Relaxed structures: Pb2Sn2SeTe3

Films of Pb2Sn2SeTe3 with (10-10) faces were cut to different thicknesses. Each has the bulk's composition, and bare surfaces. Indices refer to the conventional cell of the ordered crystal (R-3m). The in-plane lattice was held at the bulk's, and all atoms relaxed.

Pb2Sn2SeTe3 (R-3m), relaxed in PBEsol:
{"group": "R-3m", "cell": {"a": 4.439, "c": 43.489}, "sites": [["Pb", "6c", 0, 0, 0.3775], ["Se", "3b", 0, 0, 0.5], ["Sn", "6c", 0, 0, 0.1305], ["Te", "3a", 0, 0, 0], ["Te", "6c", 0, 0, 0.2446]]}

The (10-10) surface of Pb2Sn2SeTe3 (R-3m), 3.8 Å film, relaxed in PBEsol:
24
Lattice="4.4389 0 0 0 43.4893 0 0 0 15.5632" pbc="T T F"
Sn 2.219 20.265 6.322
Sn 2.219 8.552 6.51
Te 0 18.18 6.641
Pb 2.219 30.748 6.59
Se 2.219 36.904 6.717
Pb 2.219 40.285 6.806
Pb 0 1.43 7.084
Te 2.219 11.256 7.22
Te 2.219 15.018 7.507
Sn 0 22.512 7.553
Te 2.219 33.403 7.732
Se 0 7.248 7.782
Te 2.219 24.583 7.832
Te 0 28.993 7.782
Sn 0 35.474 8.011
Te 2.219 42.968 8.056
Te 2.219 3.24 8.343
Pb 0 13.066 8.48
Pb 2.219 17.7 8.757
Se 2.219 21.082 8.846
Te 0 39.806 8.922
Pb 2.219 27.238 8.973
Sn 2.219 5.944 9.053
Sn 2.219 37.721 9.241

The (10-10) surface of Pb2Sn2SeTe3 (R-3m), 5.1 Å film, relaxed in PBEsol:
32
Lattice="4.4389 0 0 0 43.4893 0 0 0 16.8448" pbc="T T F"
Se 0 8.309 6.005
Te 2.219 24.577 6.113
Sn 2.219 10.011 6.26
Te 0 30.245 6.399
Pb 2.219 32.358 6.536
Te 2.219 13.374 6.811
Se 2.219 36.15 6.832
Pb 2.219 27.445 7.21
Te 0 39.936 7.326
Pb 2.219 42.06 7.469
Te 0 19.242 7.649
Te 2.219 2.184 7.66
Sn 0 34.75 7.868
Sn 0 24.054 7.982
Pb 2.219 16.228 8.065
Sn 2.219 21.195 8.232
Sn 0 7.798 8.613
Pb 0 12.765 8.78
Sn 2.219 4.939 8.863
Sn 2.219 37.732 8.976
Te 2.219 9.751 9.196
Te 0 26.809 9.184
Pb 0 30.422 9.376
Te 2.219 32.547 9.519
Pb 0 1.548 9.635
Te 0 15.619 10.034
Se 0 36.332 10.013
Pb 0 40.124 10.309
Te 2.219 42.238 10.445
Sn 0 18.982 10.584
Te 0 4.416 10.731
Se 2.219 20.684 10.84

The (10-10) surface of Pb2Sn2SeTe3 (R-3m), 5.1 Å film, relaxed in r2SCAN:
32
Lattice="4.4991 0 0 0 44.0931 0 0 0 16.8448" pbc="T T F"
Se 0 8.347 5.978
Te 2.25 24.974 6.026
Sn 2.25 10.049 6.156
Te 0 30.663 6.356
Pb 2.25 32.75 6.451
Te 2.25 13.598 6.783
Se 2.25 36.774 6.839
Pb 2.25 27.771 7.269
Te 0 40.509 7.387
Pb 2.25 42.607 7.483
Te 2.25 2.323 7.629
Te 0 19.553 7.738
Sn 0 35.316 7.744
Sn 0 24.396 7.882
Pb 2.25 16.408 8.101
Sn 2.25 21.495 8.241
Sn 0 7.9 8.604
Pb 0 12.987 8.744
Sn 2.25 4.999 8.963
Te 2.25 9.842 9.107
Sn 2.25 38.173 9.1
Te 0 27.073 9.216
Pb 0 30.882 9.362
Te 2.25 32.979 9.458
Pb 0 1.624 9.576
Se 0 36.715 10.005
Te 0 15.798 10.062
Pb 0 40.739 10.394
Te 2.25 42.826 10.489
Sn 0 19.347 10.689
Te 0 4.421 10.819
Se 2.25 21.049 10.867

The (10-10) surface of Pb2Sn2SeTe3 (R-3m), 6.4 Å film, relaxed in PBEsol:
40
Lattice="4.4389 0 0 0 43.4893 0 0 0 18.1264" pbc="T T F"
Te 2.219 24.47 5.767
Se 2.219 35.205 6.601
Pb 2.219 41.804 6.668
Sn 0 22.794 6.843
Sn 2.219 8.267 7.03
Te 2.219 16.054 7.106
Te 2.219 4.674 7.156
Te 0 39.791 7.222
Pb 2.219 31.442 7.265
Sn 2.219 19.655 7.385
Pb 0 14.05 7.482
Te 0 29.33 7.585
Sn 0 33.983 7.811
Pb 2.219 26.794 7.885
Pb 0 2.78 7.957
Te 2.219 10.933 8.075
Sn 2.219 37.531 8.161
Se 0 7.419 8.571
Te 0 24.778 9.003
Te 2.219 0 9.063
Te 0 18.712 9.124
Se 2.219 21.745 9.063
Se 0 36.07 9.556
Sn 2.219 5.959 9.966
Te 2.219 32.556 10.051
Pb 2.219 16.695 10.241
Pb 0 40.709 10.169
Sn 0 9.506 10.315
Te 0 14.159 10.541
Pb 0 29.439 10.645
Sn 2.219 23.834 10.741
Te 0 3.699 10.904
Pb 2.219 12.047 10.862
Te 2.219 27.435 11.021
Te 2.219 38.815 10.97
Sn 2.219 35.223 11.096
Sn 0 20.695 11.284
Pb 2.219 1.685 11.458
Se 2.219 8.284 11.525
Te 2.219 19.02 12.359

The (10-10) surface of Pb2Sn2SeTe3 (R-3m), 6.4 Å film, relaxed in r2SCAN:
40
Lattice="4.4991 0 0 0 44.0931 0 0 0 18.1264" pbc="T T F"
Te 2.25 25.233 5.775
Se 2.25 35.993 6.526
Pb 2.25 42.448 6.64
Sn 0 23.565 6.773
Te 2.25 15.964 6.902
Te 2.25 4.567 7.023
Sn 2.25 8.423 7.028
Pb 0 13.992 7.325
Pb 2.25 31.999 7.269
Te 0 40.469 7.282
Sn 2.25 20.066 7.37
Sn 0 34.731 7.597
Te 0 29.912 7.674
Pb 0 2.697 7.851
Te 2.25 11.028 8.067
Pb 2.25 27.403 8.129
Sn 2.25 38.252 8.316
Se 0 7.474 8.561
Te 0 18.812 8.926
Te 2.25 0 9.063
Se 2.25 22.047 9.063
Te 0 25.281 9.2
Se 0 36.619 9.565
Sn 2.25 5.841 9.81
Pb 2.25 16.69 9.997
Te 2.25 33.065 10.059
Pb 0 41.396 10.275
Sn 0 9.362 10.53
Te 0 14.181 10.452
Te 0 3.624 10.845
Sn 2.25 24.027 10.757
Pb 0 30.101 10.802
Pb 2.25 12.094 10.857
Sn 2.25 35.671 11.098
Te 2.25 39.526 11.104
Te 2.25 28.129 11.224
Sn 0 20.528 11.353
Pb 2.25 1.645 11.486
Se 2.25 8.1 11.6
Te 2.25 18.86 12.351
